Crystal record: Mn8Co13Ga2C6 (Fm-3m)

The starting structure is that of Co21Ga2B6 (Fm-3m), with the Co on one of its sites replaced by Mn, and B replaced by C.

VASP relaxed the atoms and the lattice in PBE, with PBE PAW potentials (C, Mn_pv, Co, Ga_d), a 520 eV cutoff, Gaussian smearing of 0.1 eV and 5×5×5 k-points along the computed cell's own vectors. The spins are collinear and spin–orbit coupling is left out, so no moment has an orbital part. An atom's moment is the part within a sphere round it, so the atoms' moments needn't add up to the cell's. In a test, such moments on V to Ni lay typically 0.2 to 0.4 μB from measured ordered moments.

Computing times, on virtual CPUs of a shared server
Method | k-points | Work | Runs | Total CPU time
PBE (VASP) | 5×5×5 | 1 cell of 29 atoms, relaxed | 2 | 81 min
A total includes any relaxation, mostly from another method's geometry, and further runs for band edges, spin states, other properties or references, whose cells and meshes can differ.

The PBE formation energy is against the pure elements, each relaxed by the same method, and has no fitted corrections. In a test on known compounds, such values lay typically 0.05 eV per atom from measured enthalpies, and over 0.18 in one case of ten.

The crystal is cubic, Fm-3m (No. 225), with a = 10.461 Å. These and the sites are of the conventional cell, and the computed one has 29 atoms.

Element | Site | Position | Spin moment in PBE (μB)
C | 24e | 0, 0, 0.2753 | −0.07
Mn | 32f | 0.1148, 0.1148, 0.3852 | 1.53
Co | 4a | 0, 0, 0 | 1.75
Co | 48h | 0, 0.1674, 0.1674 | 1.30
Ga | 8c | 1/4, 1/4, 1/4 | −0.04

Property | Method and value
Net spin moment of the 29-atom cell | PBE gives 28.98 μB
Formation energy | PBE gives 0.051 eV/atom
Volume | PBE gives 9.87 Å³ per atom

In PBE the state given has parallel spins, and no gap or one of under 0.1 eV. Its spins started with sizes of 4 μB on Mn and 2.5 μB on Co. The crystal was relaxed from a start with parallel spins. No other order was tried, so the true one is left open. The relaxation kept the symmetry of the atoms and their starting spins. Any distortions of under 0.02 Å were then averaged out.

As the formation energy is positive, the crystal is unstable against its elements in this method.